Relaxed structures: Zn6WTeN8

The amount of C in Zn6WTeN8 was varied, by putting it in place of one N atom (site 3 of 6) in cells of 32 and 16 atoms. In each cell the atoms and the lattice relaxed.

Zn6WTeN8 (Pm), relaxed in r2SCAN (VASP):
{"group": "Pm", "cell": {"a": 5.349, "b": 6.548, "c": 5.67, "beta": 90.05}, "sites": [["N", "1a", 0.1099, 0, 0.6539], ["N", "1a", 0.5929, 0, 0.3284], ["N", "1b", 0.0791, 0.5, 0.6713], ["N", "1b", 0.6129, 0.5, 0.3575], ["N", "2c", 0.1094, 0.2427, 0.1691], ["N", "2c", 0.6127, 0.2642, 0.8255], ["Te", "1a", 0.2306, 0, 0.3311], ["W", "1b", 0.7297, 0.5, 0.6699], ["Zn", "1a", 0.7283, 0, 0.6681], ["Zn", "1b", 0.2313, 0.5, 0.3359], ["Zn", "2c", 0.2316, 0.251, 0.8316], ["Zn", "2c", 0.7282, 0.2532, 0.1658]]}

C substituting for N (site 3 of 6) in Zn6WTeN8 (Pm), 6.25% C, spin-polarized, relaxed in r2SCAN (VASP):
32
Lattice="0 5.6994 -5.3692 0 -5.7168 -5.3876 -6.5078 -0.0087 -5.3784" pbc="T T T"
N -4.785 0.976 -12.808
Zn -4.868 -0.971 -12.209
N -3.198 1.858 -10.321
N -1.598 -0.998 -10.178
N -4.92 -0.949 -10.168
N -4.909 4.71 -10.169
Zn -4.88 -4.819 -9.47
Zn -3.271 -1.944 -9.511
Zn -1.628 0.889 -9.461
Zn -4.864 0.957 -9.526
Zn -3.237 3.764 -9.502
N 0 -1.881 -7.598
N -1.73 -4.725 -7.503
N -3.252 -2.062 -7.464
N -4.778 0.983 -7.494
N -3.256 3.646 -7.454
N -1.723 0.985 -7.43
Zn 0 -3.81 -6.852
W -3.237 -3.832 -6.834
Zn -1.64 -0.962 -6.831
Zn -4.856 -0.943 -6.844
W -3.271 1.876 -6.825
Zn 0 1.92 -6.844
Zn -1.652 4.765 -6.835
N -3.31 1.867 -4.942
C 0 -3.785 -4.84
N -1.587 -0.941 -4.79
N 0 1.982 -4.794
Te 0 -1.88 -4.136
Zn -1.643 0.966 -4.147
Te 0 3.813 -4.144
N 0 -1.845 -2.184

C substituting for N (site 3 of 6) in Zn6WTeN8 (Pm), 6.25% C, spin-polarized, relaxed in PBEsol (VASP):
32
Lattice="0 5.6758 -5.3598 0 -5.6931 -5.3782 -6.4835 -0.0086 -5.369" pbc="T T T"
N -4.771 0.968 -12.793
Zn -4.848 -0.966 -12.185
N -3.196 1.855 -10.302
N -1.61 -0.982 -10.167
N -4.889 -0.939 -10.158
N -4.873 4.702 -10.157
Zn -4.862 -4.787 -9.458
Zn -3.261 -1.935 -9.49
Zn -4.846 0.949 -9.502
Zn -3.222 3.749 -9.481
Zn -1.621 0.898 -9.448
N 0 -1.876 -7.566
N -1.717 -4.707 -7.492
N -3.242 -2.045 -7.457
N -4.767 0.978 -7.483
N -1.712 0.977 -7.424
N -3.242 3.639 -7.448
W -3.227 -3.815 -6.825
Zn 0 -3.794 -6.828
Zn -1.636 -0.957 -6.816
Zn -4.839 -0.937 -6.83
W -3.257 1.869 -6.816
Zn 0 1.909 -6.834
Zn -1.645 4.747 -6.821
N -3.287 1.864 -4.933
C 0 -3.801 -4.827
N -1.595 -0.93 -4.789
N 0 1.954 -4.793
Te 0 -1.89 -4.133
Zn -1.637 0.958 -4.133
Te 0 3.799 -4.136
N 0 -1.842 -2.164

C substituting for N (site 3 of 6) in Zn6WTeN8 (Pm), 12.5% C, relaxed in r2SCAN (VASP):
16
Lattice="0 -0.0072 -5.4012 0 -5.7354 -0.0076 -6.4715 0 0" pbc="T T T"
N -3.236 -3.851 -4.967
C 0 -3.805 -4.86
N -4.879 -0.957 -4.813
N -1.592 -0.957 -4.813
Te 0 -1.906 -4.166
Zn -4.853 -4.804 -4.139
Zn -1.618 -4.804 -4.139
Zn -3.236 -1.939 -4.144
N 0 -1.857 -2.216
N -4.746 -4.743 -2.107
N -1.725 -4.743 -2.107
N -3.236 -2.067 -2.097
W -3.236 -3.838 -1.462
Zn 0 -3.795 -1.476
Zn -4.841 -0.943 -1.451
Zn -1.631 -0.943 -1.451

C substituting for N (site 3 of 6) in Zn6WTeN8 (Pm), 12.5% C, relaxed in PBEsol (VASP):
16
Lattice="0 -0.0019 -5.3886 0 -5.7127 -0.002 -6.451 0 0" pbc="T T T"
N -3.225 -3.828 -4.95
C 0 -3.807 -4.849
N -4.847 -0.94 -4.808
N -1.604 -0.94 -4.808
Te 0 -1.897 -4.16
Zn -4.836 -4.776 -4.121
Zn -1.615 -4.776 -4.121
Zn -3.225 -1.931 -4.127
N 0 -1.852 -2.194
N -4.738 -4.725 -2.099
N -1.713 -4.725 -2.099
N -3.225 -2.051 -2.095
W -3.225 -3.821 -1.454
Zn 0 -3.775 -1.467
Zn -4.821 -0.937 -1.446
Zn -1.63 -0.937 -1.446
